Relaxed structures: In3BP4

In In3BP4 at 6 GPa, every P atom was replaced by N, As or Sb. Each began in the structure of In3BP4, and the atoms and the lattice relaxed at 6 GPa within its symmetry.

In3BP4 (R-3m), at 6 GPa, relaxed in PBEsol (VASP):
{"group": "R-3m", "cell": {"a": 3.589, "c": 35.749}, "sites": [["B", "3b", 0, 0, 0.5], ["In", "3a", 0, 0, 0], ["In", "6c", 0, 0, 0.2432], ["P", "6c", 0, 0, 0.1411], ["P", "6c", 0, 0, 0.3787]]}

In3BP4 (R-3m), at 6 GPa, relaxed in SOGGA (VASP):
{"group": "R-3m", "cell": {"a": 3.61, "c": 34.779}, "sites": [["B", "3b", 0, 0, 0.5], ["In", "3a", 0, 0, 0], ["In", "6c", 0, 0, 0.2423], ["P", "6c", 0, 0, 0.143], ["P", "6c", 0, 0, 0.3794]]}

In3BN4 (R-3m), at 6 GPa, relaxed in PBEsol (VASP):
{"group": "R-3m", "cell": {"a": 3.08, "c": 30.6}, "sites": [["B", "3b", 0, 0, 0.5], ["In", "3a", 0, 0, 0], ["In", "6c", 0, 0, 0.2433], ["N", "6c", 0, 0, 0.137], ["N", "6c", 0, 0, 0.3782]]}

In3BN4 (R-3m), at 6 GPa, relaxed in SOGGA (VASP):
{"group": "R-3m", "cell": {"a": 3.072, "c": 30.523}, "sites": [["B", "3b", 0, 0, 0.5], ["In", "3a", 0, 0, 0], ["In", "6c", 0, 0, 0.2432], ["N", "6c", 0, 0, 0.1372], ["N", "6c", 0, 0, 0.3783]]}

In3BN4 (R-3m), at 6 GPa, relaxed in r2SCAN (VASP):
{"group": "R-3m", "cell": {"a": 3.098, "c": 30.631}, "sites": [["B", "3b", 0, 0, 0.5], ["In", "3a", 0, 0, 0], ["In", "6c", 0, 0, 0.2435], ["N", "6c", 0, 0, 0.1363], ["N", "6c", 0, 0, 0.3782]]}

In3BAs4 (R-3m), at 6 GPa, relaxed in PBEsol (VASP):
{"group": "R-3m", "cell": {"a": 3.614, "c": 39.455}, "sites": [["As", "6c", 0, 0, 0.1386], ["As", "6c", 0, 0, 0.3778], ["B", "3b", 0, 0, 0.5], ["In", "3a", 0, 0, 0], ["In", "6c", 0, 0, 0.244]]}

In3BAs4 (R-3m), at 6 GPa, relaxed in SOGGA (VASP):
{"group": "R-3m", "cell": {"a": 3.584, "c": 39.554}, "sites": [["As", "6c", 0, 0, 0.1387], ["As", "6c", 0, 0, 0.3778], ["B", "3b", 0, 0, 0.5], ["In", "3a", 0, 0, 0], ["In", "6c", 0, 0, 0.2437]]}

In3BAs4 (R-3m), at 6 GPa, relaxed in r2SCAN (VASP):
{"group": "R-3m", "cell": {"a": 3.715, "c": 38.133}, "sites": [["As", "6c", 0, 0, 0.1377], ["As", "6c", 0, 0, 0.3778], ["B", "3b", 0, 0, 0.5], ["In", "3a", 0, 0, 0], ["In", "6c", 0, 0, 0.2449]]}

In3BSb4 (R-3m), at 6 GPa, relaxed in PBEsol (VASP):
{"group": "R-3m", "cell": {"a": 3.697, "c": 45.2}, "sites": [["B", "3b", 0, 0, 0.5], ["In", "3a", 0, 0, 0], ["In", "6c", 0, 0, 0.2431], ["Sb", "6c", 0, 0, 0.1379], ["Sb", "6c", 0, 0, 0.3784]]}

In3BSb4 (R-3m), at 6 GPa, relaxed in SOGGA (VASP):
{"group": "R-3m", "cell": {"a": 3.643, "c": 45.798}, "sites": [["B", "3b", 0, 0, 0.5], ["In", "3a", 0, 0, 0], ["In", "6c", 0, 0, 0.2429], ["Sb", "6c", 0, 0, 0.1381], ["Sb", "6c", 0, 0, 0.3785]]}

In3BSb4 (R-3m), at 6 GPa, relaxed in r2SCAN (VASP) (doubtful: it relaxed to a cell whose proportions differ from the given one's by over 8%):
{"group": "R-3m", "cell": {"a": 3.861, "c": 42.768}, "sites": [["B", "3b", 0, 0, 0.5], ["In", "3a", 0, 0, 0], ["In", "6c", 0, 0, 0.2446], ["Sb", "6c", 0, 0, 0.1369], ["Sb", "6c", 0, 0, 0.3779]]}
